Relaxed structures: ZrHfO4

One point defect at a time was put into ZrHfO4: Hf vacancy; Zr vacancy. The perfect cell has 30 atoms. Its lattice was held, and the atoms relaxed.

A neutral Hf vacancy in ZrHfO4 (I-4m2), 30-atom cell, spin-polarized, relaxed in PBEsol (VASP):
29
Lattice="5.9782 -1.9927 -5.284 -1.9927 -5.9782 -5.284 -5.9782 1.9927 -5.284" pbc="T T T"
Hf -2.07 -4.008 -13.283
O -0.167 -4.037 -12.578
O -1.948 -4.03 -11.173
O -5.969 -4.019 -11.073
Zr -3.95 -3.897 -10.599
Zr 0.089 -4.023 -10.545
O -3.998 -1.994 -10.251
O -0.029 -2.006 -10.071
O -0.051 -6.026 -9.972
O -3.927 -4.15 -8.567
O -0.004 -0.002 -8.468
O 0.002 -3.972 -8.396
O 3.983 -4.004 -8.4
Hf 0.073 -1.974 -7.996
Hf -0.021 -5.906 -7.864
O 1.977 -5.975 -7.464
O 2.008 -1.995 -7.467
O -1.834 -1.952 -7.3
O -0.047 -1.947 -5.889
O 3.974 -1.966 -5.792
O -3.987 -1.999 -5.616
Zr 1.956 -2.084 -5.317
Zr -2.083 -1.96 -5.264
O -1.964 -3.978 -4.79
O -1.954 0.043 -4.692
O 1.965 -1.834 -3.282
Hf -1.973 -0.077 -2.584
O 0 -0.011 -2.112
Zr -0.002 -0.004 -0.006

A neutral Zr vacancy in ZrHfO4 (I-4m2), 30-atom cell, spin-polarized, relaxed in PBEsol (VASP):
{"group": "I-4", "cell": {"a": 8.912, "c": 10.568}, "sites": [["Hf", "2c", 0, 0.5, 0.25], ["Hf", "8g", 0.0935, 0.8059, 0.7466], ["O", "4e", 0, 0, 0.2294], ["O", "4f", 0, 0.5, 0.0542], ["O", "8g", 0.0955, 0.7816, 0.937], ["O", "8g", 0.1018, 0.7972, 0.5469], ["O", "8g", 0.1029, 0.3048, 0.6978], ["O", "8g", 0.104, 0.3008, 0.2943], ["Zr", "8g", 0.0949, 0.2994, 0.4947]]}
